Li2N3Br (P4/mbm)

Li2N3Br was derived from Cs2N3Br (P4/mbm) by replacing Cs by Li.

How was it computed?
The geometry is from HSE06 (VASP, 520 eV cutoff) under symmetry constraints. Values from r2SCAN (VASP) and the machine-learned potential PET-OMat-S follow a separate relaxation.

Computing times, on virtual CPUs of a shared Intel Xeon server
Method | k-points | One run
HSE06 (VASP) | 4×4×4 | 8.1 min on 16 CPUs
r2SCAN (VASP) | 5×5×4 | 2.2 min on 1 CPU
revTPSS (VASP) | 5×5×4 | 2.3 min on 1 CPU
mBEEF (VASP) | 5×5×4 | 2.1 min on 1 CPU
HSE06+BSE (VASP) | 5×5×4 | 11 min on 16 CPUs
PET-OMat-S | n/a | under 1 s on 1 CPU
One run is the wall time to compute the 12-atom cell from scratch, at fixed geometry with those k-points, plus any analysis of its bands, orbitals and charges, which differs between methods. Semilocal runs correct the energies, forces and stresses of HSE06 (VASP) for a coarse k-mesh, and a single run's time leaves them out. The time of a method with +BSE in its name includes its semilocal bands and screening, but not the run whose gap it borrows.

A machine-learned potential finds that this structure, once disturbed, distorts and gains at least 146 meV per atom. The formation energy's elemental references include the Br2 molecule.

Where are the atoms?
The crystal is tetragonal (P4/mbm). Its primitive cell in POSCAR format:
Li2N3Br
1.0
5.284 0 0
0 5.284 0
0 0 6.3584
N Br Li
6 2 4
Direct
0 0.5 0.5
0.5 0 0.5
0.1559 0.6559 0.5
0.8441 0.3441 0.5
0.3441 0.1559 0.5
0.6559 0.8441 0.5
0 0.5 0
0.5 0 0
0 0 0.2745
0 0 0.7255
0.5 0.5 0.7255
0.5 0.5 0.2745

Li has 4 Br at 3.17 and 4 N at 2.46 Å.

What does the calculation predict?
Band gap (eV): HSE06 gives 4.51, r2SCAN gives 3.99
Formation energy (eV/atom): HSE06 gives −0.454, r2SCAN gives −0.582, PET-OMat-S gives −0.518
Volume per atom (Å³): HSE06 gives 14.79, r2SCAN gives 14.66, PET-OMat-S gives 15.26
Harmonic-mean electron mass (m_e): r2SCAN gives 0.716
Highest TO phonon at Γ (cm⁻¹): PET-OMat-S gives 2207

In HSE06 the gap is direct; the valence edge is mainly N p; the conduction edge is mainly N p and Br s. Hartree-Fock in the program VASP has no result, as it failed a test of convergence. Excitons were added by the Bethe-Salpeter equation (HSE06+BSE, in VASP), on PBEsol bands moved rigidly to the gap of HSE06. In tests, such excitons' binding energies lay up to 35% above those of published calculations. The ions are held still. In a polar crystal their screening weakens the real binding, at times severalfold if it is well under 1 eV. The equation's k-mesh and limited bands can put its refractive index 5% off, or 10% near the absorption edge. HSE06's gap is often 1 to 3 eV too narrow in a wide-gap crystal, and about 1 eV in a thin film, which puts the excitons too low by as much, and an index up to 15% too high. In HSE06+BSE, the lowest direct exciton's binding energy is 1.28 eV, the lowest bright exciton's energy is 3.43 eV and the mean refractive index at 589 nm is 2.02. The binding energy counts from the smallest direct gap, and that exciton is dark or weak.

What is known of its stability?
At 0 K, PBEsol in the program VASP finds it unstable, with imaginary vibration at the zone centre (down to 117i cm⁻¹).